Relaxed structures: Cu

Biaxial strain was applied to pure Cu in the (001) plane. Positive strain is tensile. The atoms and the rest of the lattice relaxed, so that the only stress is the imposed one.

Cu (Fm-3m), relaxed in rVV10 (VASP):
{"group": "Fm-3m", "cell": {"a": 3.655}, "sites": [["Cu", "4a", 0, 0, 0]]}

Cu (Fm-3m), -0.8% biaxial strain in the (001) plane, relaxed in PBEsol (our DFT code):
{"group": "I4/mmm", "cell": {"a": 2.5, "c": 3.605}, "sites": [["Cu", "2a", 0, 0, 0]]}

Cu (Fm-3m), -0.8% biaxial strain in the (001) plane, relaxed in rVV10 (VASP):
{"group": "I4/mmm", "cell": {"a": 2.564, "c": 3.696}, "sites": [["Cu", "2a", 0, 0, 0]]}

Cu (Fm-3m), -0.8% biaxial strain in the (001) plane, relaxed in r2SCAN (our DFT code):
{"group": "I4/mmm", "cell": {"a": 2.509, "c": 3.62}, "sites": [["Cu", "2a", 0, 0, 0]]}

Cu (Fm-3m), -0.8% biaxial strain in the (001) plane, relaxed in vdW-DF-cx (SIESTA):
{"group": "I4/mmm", "cell": {"a": 2.505, "c": 3.613}, "sites": [["Cu", "2a", 0, 0, 0]]}

Cu (Fm-3m), -1.6% biaxial strain in the (001) plane, relaxed in PBEsol (our DFT code):
{"group": "I4/mmm", "cell": {"a": 2.48, "c": 3.642}, "sites": [["Cu", "2a", 0, 0, 0]]}

Cu (Fm-3m), -1.6% biaxial strain in the (001) plane, relaxed in rVV10 (VASP):
{"group": "I4/mmm", "cell": {"a": 2.543, "c": 3.734}, "sites": [["Cu", "2a", 0, 0, 0]]}

Cu (Fm-3m), -1.6% biaxial strain in the (001) plane, relaxed in r2SCAN (our DFT code):
{"group": "I4/mmm", "cell": {"a": 2.489, "c": 3.657}, "sites": [["Cu", "2a", 0, 0, 0]]}

Cu (Fm-3m), -1.6% biaxial strain in the (001) plane, relaxed in vdW-DF-cx (SIESTA):
{"group": "I4/mmm", "cell": {"a": 2.485, "c": 3.653}, "sites": [["Cu", "2a", 0, 0, 0]]}

Cu (Fm-3m), -2.4% biaxial strain in the (001) plane, relaxed in PBEsol (our DFT code):
{"group": "I4/mmm", "cell": {"a": 2.46, "c": 3.68}, "sites": [["Cu", "2a", 0, 0, 0]]}

Cu (Fm-3m), -2.4% biaxial strain in the (001) plane, relaxed in rVV10 (VASP):
{"group": "I4/mmm", "cell": {"a": 2.522, "c": 3.771}, "sites": [["Cu", "2a", 0, 0, 0]]}

Cu (Fm-3m), -2.4% biaxial strain in the (001) plane, relaxed in r2SCAN (our DFT code):
{"group": "I4/mmm", "cell": {"a": 2.469, "c": 3.695}, "sites": [["Cu", "2a", 0, 0, 0]]}

Cu (Fm-3m), -2.4% biaxial strain in the (001) plane, relaxed in vdW-DF-cx (SIESTA):
{"group": "I4/mmm", "cell": {"a": 2.464, "c": 3.692}, "sites": [["Cu", "2a", 0, 0, 0]]}

Cu (Fm-3m), -2.4% biaxial strain in the (001) plane, other dimensions held, relaxed in PBEsol (our DFT code):
{"group": "I4/mmm", "cell": {"a": 2.46, "c": 3.564}, "sites": [["Cu", "2a", 0, 0, 0]]}

Cu (Fm-3m), -2.4% biaxial strain in the (001) plane, other dimensions held, relaxed in rVV10 (VASP):
{"group": "I4/mmm", "cell": {"a": 2.522, "c": 3.655}, "sites": [["Cu", "2a", 0, 0, 0]]}

Cu (Fm-3m), -2.4% biaxial strain in the (001) plane, other dimensions held, relaxed in r2SCAN (our DFT code):
{"group": "I4/mmm", "cell": {"a": 2.469, "c": 3.578}, "sites": [["Cu", "2a", 0, 0, 0]]}

Cu (Fm-3m), -2.4% biaxial strain in the (001) plane, other dimensions held, relaxed in vdW-DF-cx (SIESTA):
{"group": "I4/mmm", "cell": {"a": 2.464, "c": 3.571}, "sites": [["Cu", "2a", 0, 0, 0]]}
